Computed properties of Nb8Al (C2/m)

This crystal was derived from V8Al (I4/mmm) by replacing V by Nb.

How was it computed?
VASP relaxed the cell in r2SCAN, with PBE PAW potentials (Al, Nb_sv), a 500 eV cutoff, Gaussian smearing of 0.1 eV. A copy was also relaxed with PBEsol (GPAW) and the machine-learned potential SevenNet-0.

Computing times, on virtual CPUs of a shared Intel Xeon server
Method | k-points | One run
r2SCAN (VASP) | 12×5×5 | not given
PBEsol (GPAW) | 12×5×5 | 4.2 min on 8 CPUs
TM (VASP) | 12×5×5 | not given
SevenNet-0 | n/a | under 1 s on 1 CPU
One run is the wall time to compute the 9-atom cell from scratch, at fixed geometry with those k-points, plus any analysis of its bands, orbitals and charges, which differs between methods.

To within 0.02 Å, the relaxed crystal has the higher symmetry I4/mmm. In a test of crystals so near a higher symmetry, about one in twenty had stopped over 1 meV per atom short of its minimum. The density of states is a broadened average over interpolated bands, and can be 20% or more from the value at the Fermi level itself.

What does the calculation predict?
Property | Method and value
Formation energy (eV/atom) | r2SCAN gives −0.074, PBEsol gives −0.055, SevenNet-0 gives −0.046
Volume per atom (Å³) | r2SCAN gives 17.77, PBEsol gives 17.29, SevenNet-0 gives 18.02
Bulk modulus (GPa) | SevenNet-0 gives 159
Density of states at E_F (states/eV per atom) | r2SCAN gives 1.00, PBEsol gives 1.01

It has no band gap in r2SCAN, and the states at the Fermi level are mainly Nb d.

What is known of its stability?
At 0 K, SevenNet-0 finds no imaginary vibration in a supercell of 36 atoms.

Where are the atoms?
The crystal is monoclinic (C2/m). Its primitive cell in extended XYZ format, in Å:
9
Lattice="0 0.0021 -3.3528 4.8864 -4.8807 -1.6734 -4.8864 -4.8807 -1.6734" pbc="T T T"
Al 0 0 0
Nb 3.272 -6.492 -3.35
Nb -3.272 -3.267 -3.349
Nb -3.272 -6.492 -3.35
Nb 3.272 -3.267 -3.349
Nb -1.665 -4.881 -1.673
Nb 1.665 -4.881 -1.673
Nb 0 -6.546 -3.349
Nb 0 -3.213 -3.351